Relaxed structures: Zr3Ge2

In Zr3Ge2, one Zr atom in 18 (4-fold site) was replaced by Nb or Hf. All runs used one cell of 30 atoms, in which the atoms and the lattice relaxed.

Zr3Ge2 (P4/mbm), relaxed in PBEsol:
{"group": "P4/mbm", "cell": {"a": 7.159, "c": 3.69}, "sites": [["Ge", "4g", 0.1286, 0.3714, 0], ["Zr", "2a", 0, 0, 0], ["Zr", "4h", 0.1717, 0.6717, 0.5]]}

Zr3Ge2 (P4/mbm), relaxed in r2SCAN+D3(BJ):
{"group": "P4/mbm", "cell": {"a": 7.182, "c": 3.72}, "sites": [["Ge", "4g", 0.1286, 0.3714, 0], ["Zr", "2a", 0, 0, 0], ["Zr", "4h", 0.1714, 0.6714, 0.5]]}

Zr3Ge2 (P4/mbm), relaxed in HSE06:
{"group": "P4/mbm", "cell": {"a": 7.195, "c": 3.736}, "sites": [["Ge", "4g", 0.1291, 0.3709, 0], ["Zr", "2a", 0, 0, 0], ["Zr", "4h", 0.1708, 0.6708, 0.5]]}

Zr3Ge2 (P4/mbm), relaxed in HSE03:
{"group": "P4/mbm", "cell": {"a": 7.2, "c": 3.737}, "sites": [["Ge", "4g", 0.1291, 0.3709, 0], ["Zr", "2a", 0, 0, 0], ["Zr", "4h", 0.1709, 0.6709, 0.5]]}

Nb substituting for Zr (4-fold site) in Zr3Ge2 (P4/mbm), 1 in 18, relaxed in r2SCAN:
{"group": "P4/m", "cell": {"a": 7.175, "c": 11.264}, "sites": [["Ge", "4j", 0.1279, 0.3691, 0], ["Ge", "8l", 0.1289, 0.3719, 0.3331], ["Nb", "1a", 0, 0, 0], ["Zr", "1c", 0.5, 0.5, 0], ["Zr", "2g", 0, 0, 0.3342], ["Zr", "2h", 0.5, 0.5, 0.333], ["Zr", "4k", 0.1713, 0.6712, 0.5], ["Zr", "8l", 0.1692, 0.6743, 0.1657]]}

Nb substituting for Zr (4-fold site) in Zr3Ge2 (P4/mbm), 1 in 18, relaxed in PBEsol:
{"group": "P4/m", "cell": {"a": 7.122, "c": 11.095}, "sites": [["Ge", "4j", 0.1278, 0.369, 0], ["Ge", "8l", 0.1289, 0.372, 0.3331], ["Nb", "1a", 0, 0, 0], ["Zr", "1c", 0.5, 0.5, 0], ["Zr", "2g", 0, 0, 0.3333], ["Zr", "2h", 0.5, 0.5, 0.3329], ["Zr", "4k", 0.1718, 0.672, 0.5], ["Zr", "8l", 0.1698, 0.6746, 0.1659]]}

Nb substituting for Zr (4-fold site) in Zr3Ge2 (P4/mbm), 1 in 18, relaxed in r2SCAN+D3(BJ):
{"group": "P4/m", "cell": {"a": 7.144, "c": 11.181}, "sites": [["Ge", "4j", 0.1277, 0.3694, 0], ["Ge", "8l", 0.1287, 0.372, 0.3331], ["Nb", "1a", 0, 0, 0], ["Zr", "1c", 0.5, 0.5, 0], ["Zr", "2g", 0, 0, 0.3344], ["Zr", "2h", 0.5, 0.5, 0.3328], ["Zr", "4k", 0.1717, 0.6714, 0.5], ["Zr", "8l", 0.1696, 0.6745, 0.1658]]}

Nb substituting for Zr (4-fold site) in Zr3Ge2 (P4/mbm), 1 in 18, relaxed in HSE06:
{"group": "P4/m", "cell": {"a": 7.154, "c": 11.239}, "sites": [["Ge", "4j", 0.128, 0.3689, 0], ["Ge", "8l", 0.1291, 0.3716, 0.3331], ["Nb", "1a", 0, 0, 0], ["Zr", "1c", 0.5, 0.5, 0], ["Zr", "2g", 0, 0, 0.3355], ["Zr", "2h", 0.5, 0.5, 0.333], ["Zr", "4k", 0.1711, 0.6704, 0.5], ["Zr", "8l", 0.1689, 0.6741, 0.1658]]}

Nb substituting for Zr (4-fold site) in Zr3Ge2 (P4/mbm), 1 in 18, relaxed in HSE03:
{"group": "P4/m", "cell": {"a": 7.159, "c": 11.241}, "sites": [["Ge", "4j", 0.128, 0.3689, 0], ["Ge", "8l", 0.129, 0.3717, 0.3331], ["Nb", "1a", 0, 0, 0], ["Zr", "1c", 0.5, 0.5, 0], ["Zr", "2g", 0, 0, 0.3348], ["Zr", "2h", 0.5, 0.5, 0.333], ["Zr", "4k", 0.1712, 0.6707, 0.5], ["Zr", "8l", 0.169, 0.6742, 0.1657]]}

Hf substituting for Zr (4-fold site) in Zr3Ge2 (P4/mbm), 1 in 18, relaxed in r2SCAN:
{"group": "P4/m", "cell": {"a": 7.208, "c": 11.234}, "sites": [["Ge", "4j", 0.1287, 0.3697, 0], ["Ge", "8l", 0.1291, 0.3711, 0.3333], ["Hf", "1a", 0, 0, 0], ["Zr", "1c", 0.5, 0.5, 0], ["Zr", "2g", 0, 0, 0.3314], ["Zr", "2h", 0.5, 0.5, 0.3336], ["Zr", "4k", 0.1707, 0.6714, 0.5], ["Zr", "8l", 0.1707, 0.6709, 0.1665]]}

Hf substituting for Zr (4-fold site) in Zr3Ge2 (P4/mbm), 1 in 18, relaxed in PBEsol:
{"group": "P4/m", "cell": {"a": 7.154, "c": 11.07}, "sites": [["Ge", "4j", 0.1285, 0.3703, 0], ["Ge", "8l", 0.1288, 0.3714, 0.3333], ["Hf", "1a", 0, 0, 0], ["Zr", "1c", 0.5, 0.5, 0], ["Zr", "2g", 0, 0, 0.3318], ["Zr", "2h", 0.5, 0.5, 0.3336], ["Zr", "4k", 0.1714, 0.672, 0.5], ["Zr", "8l", 0.1714, 0.6716, 0.1665]]}

Hf substituting for Zr (4-fold site) in Zr3Ge2 (P4/mbm), 1 in 18, relaxed in r2SCAN+D3(BJ):
{"group": "P4/m", "cell": {"a": 7.174, "c": 11.161}, "sites": [["Ge", "4j", 0.1284, 0.37, 0], ["Ge", "8l", 0.1288, 0.3715, 0.3333], ["Hf", "1a", 0, 0, 0], ["Zr", "1c", 0.5, 0.5, 0], ["Zr", "2g", 0, 0, 0.3314], ["Zr", "2h", 0.5, 0.5, 0.3337], ["Zr", "4k", 0.171, 0.6718, 0.5], ["Zr", "8l", 0.1711, 0.6713, 0.1665]]}

Hf substituting for Zr (4-fold site) in Zr3Ge2 (P4/mbm), 1 in 18, relaxed in HSE06:
{"group": "P4/m", "cell": {"a": 7.189, "c": 11.209}, "sites": [["Ge", "4j", 0.1291, 0.3699, 0], ["Ge", "8l", 0.1293, 0.371, 0.3333], ["Hf", "1a", 0, 0, 0], ["Zr", "1c", 0.5, 0.5, 0], ["Zr", "2g", 0, 0, 0.3312], ["Zr", "2h", 0.5, 0.5, 0.3336], ["Zr", "4k", 0.1704, 0.6712, 0.5], ["Zr", "8l", 0.1706, 0.6705, 0.1665]]}

Hf substituting for Zr (4-fold site) in Zr3Ge2 (P4/mbm), 1 in 18, relaxed in HSE03:
{"group": "P4/m", "cell": {"a": 7.195, "c": 11.211}, "sites": [["Ge", "4j", 0.129, 0.37, 0], ["Ge", "8l", 0.1292, 0.371, 0.3333], ["Hf", "1a", 0, 0, 0], ["Zr", "1c", 0.5, 0.5, 0], ["Zr", "2g", 0, 0, 0.3313], ["Zr", "2h", 0.5, 0.5, 0.3336], ["Zr", "4k", 0.1705, 0.6713, 0.5], ["Zr", "8l", 0.1707, 0.6706, 0.1665]]}
